Relaxed structures from a DFT study of As on Zr's site in ZrSiO4 (I41/amd)

They can include metastable forms and reference structures, such as a clean host or a free molecule. Learned potentials proposed many of the starting structures, and made any amorphous part.

A periodic cell (AsO64Si16Zr15, charge +1), relaxed in r2SCAN:
96
Lattice="6.6226 -6.6226 5.988 6.6226 6.6226 5.988 -6.6226 -6.6226 5.988" pbc="T T T"
O -1.222 -1.659 2.667
O 1.222 -1.659 2.667
Si 0 -1.66 3.732
Zr 3.32 1.649 3.751
O 3.428 -2.877 4.194
O 3.429 -0.442 4.194
O 0 -2.871 4.815
O 0 -0.449 4.816
Zr 0 -4.963 5.255
Si 3.513 -1.66 5.266
O -4.542 -4.967 5.664
O -2.099 -4.955 5.673
O 2.099 -4.955 5.672
O 4.541 -4.967 5.664
O 2.098 1.637 5.673
O 4.541 1.648 5.663
O 2.267 -1.66 6.328
O 4.786 -1.659 6.379
Si -3.327 -4.963 6.742
Si 3.326 -4.963 6.742
Zr 0 -1.659 6.702
Si 3.326 1.644 6.742
Zr 6.623 4.964 6.739
O 6.623 -6.044 7.146
O 0 -3.721 7.135
As 6.623 -1.661 7.136
O 6.623 2.723 7.148
O 0 -6.163 7.17
O 6.623 -3.537 7.177
O 6.623 0.214 7.176
O -3.321 -6.181 7.822
O 3.319 -6.182 7.823
O -3.354 -3.735 7.81
O 3.354 -3.735 7.81
O 3.352 0.416 7.81
O 3.321 2.863 7.823
Zr -3.285 -8.282 8.244
Zr 3.286 -8.282 8.244
Si 0 -4.932 8.224
Si 6.623 -4.856 8.246
Si 6.622 1.533 8.246
Zr 3.279 -1.66 8.268
O -1.212 -8.284 8.627
O 1.213 -8.284 8.627
O -1.209 -1.659 8.637
O 1.21 -1.659 8.637
O 5.458 -1.661 8.664
O 7.788 -1.66 8.664
O -1.231 -4.886 9.277
O 1.231 -4.885 9.277
O 5.403 -4.9 9.313
O 7.842 -4.899 9.313
O 5.403 1.577 9.313
O 7.842 1.578 9.313
Si 0 -8.283 9.733
Zr 3.303 -4.973 9.739
Si 0 -1.659 9.736
Zr 3.303 1.655 9.739
Zr 9.942 1.655 9.739
Si 6.623 -1.66 9.833
O 3.196 -9.5 10.182
O 3.196 -7.064 10.182
O 3.318 -2.87 10.16
O 9.929 -2.871 10.16
O 3.318 -0.447 10.161
O 9.929 -0.447 10.16
O 0 -9.583 10.662
O 0 -6.977 10.653
O 0 -2.87 10.819
O 6.623 -2.887 10.849
O 0 -0.446 10.818
O 6.623 -0.434 10.849
Zr 0 -11.552 11.17
Zr 0 -5.01 11.171
Zr 6.622 -4.98 11.242
Si 3.304 -1.659 11.245
Si 9.942 -1.659 11.245
Si 3.111 -8.282 11.254
O 2.082 -4.975 11.651
O 4.524 -4.986 11.661
O 4.356 -8.282 12.316
O 2.082 -1.659 12.311
O 4.528 -1.659 12.308
O 8.718 -1.659 12.308
O 11.164 -1.658 12.311
O 1.838 -8.282 12.367
Si 3.296 -4.979 12.73
Zr 6.623 -1.659 12.781
O 6.622 -6.221 13.124
O 6.623 -3.778 13.156
O 3.269 -6.207 13.798
O 3.301 -3.76 13.811
Si 6.622 -5.008 14.211
Zr 3.344 -8.282 14.256
O 5.393 -5.052 15.265
O 7.852 -5.052 15.265
